Relaxed structures: MgGeN2

In MgGeN2, every Mg atom was replaced by Ca or Zn. Each began in the structure of MgGeN2, and the atoms and the lattice relaxed within its symmetry.

MgGeN2 (I-42d), relaxed in WC (SIESTA):
{"group": "I-42d", "cell": {"a": 4.746, "c": 8.564}, "sites": [["Ge", "4b", 0, 0, 0.5], ["Mg", "4a", 0, 0, 0], ["N", "8d", 0.213, 0.75, 0.625]]}

CaGeN2 (I-42d), relaxed in PBEsol (Quantum ESPRESSO):
{"group": "I-42d", "cell": {"a": 5.416, "c": 7.097}, "sites": [["Ca", "4a", 0, 0, 0], ["Ge", "4b", 0, 0, 0.5], ["N", "8d", 0.1737, 0.75, 0.625]]}

CaGeN2 (I-42d), relaxed in WC (SIESTA):
{"group": "I-42d", "cell": {"a": 5.477, "c": 6.998}, "sites": [["Ca", "4a", 0, 0, 0], ["Ge", "4b", 0, 0, 0.5], ["N", "8d", 0.1774, 0.75, 0.625]]}

ZnGeN2 (I-42d), relaxed in PBEsol (Quantum ESPRESSO):
{"group": "I-42d", "cell": {"a": 4.541, "c": 8.761}, "sites": [["Ge", "4b", 0, 0, 0.5], ["N", "8d", 0.22, 0.75, 0.625], ["Zn", "4a", 0, 0, 0]]}

ZnGeN2 (I-42d), relaxed in WC (SIESTA):
{"group": "I-42d", "cell": {"a": 4.565, "c": 8.793}, "sites": [["Ge", "4b", 0, 0, 0.5], ["N", "8d", 0.2235, 0.75, 0.625], ["Zn", "4a", 0, 0, 0]]}
